Computed properties of MoTaSe4 (P-6m2)

MoTaSe4 was derived from MoReSe4 (P-6m2; itself made from MoS2 by substitution) by replacing Re by Ta.

How was it computed?
Structure relaxed by PBE+D3(BJ) in the program VASP.

Computing times, on virtual CPUs of a shared server
Method | k-points | One run
PBE+D3(BJ) (VASP) | 14×14×3 | not given
MS2 (GPAW) | 14×14×3 | 5.2 min on 2 CPUs
One run is the wall time to compute the 6-atom cell from scratch, at fixed geometry with those k-points, plus any analysis of its bands, orbitals and charges, which differs between methods.

The density of states is a broadened average over interpolated bands, and can be 20% or more from the value at the Fermi level itself.

Where are the atoms?
The crystal is hexagonal, P-6m2 (No. 187), with a = 3.354 Å, c = 12.654 Å. Its sites are Se 2i (2/3, 1/3, 0.3698), 2h (1/3, 2/3, 0.1349); Mo 1d (1/3, 2/3, 1/2); Ta 1e (2/3, 1/3, 0).

What does the calculation predict?
Property | PBE+D3(BJ)
Formation energy (eV/atom) | −0.729
Volume per atom (Å³) | 20.54
Density of states at E_F (states/eV per atom) | 0.44

It has no band gap in PBE+D3(BJ), and the states at the Fermi level are mainly Ta d and Se p.

What has been measured?
A sample of this composition has been made, with a cell that fits R3m (Hotje et al., 2005).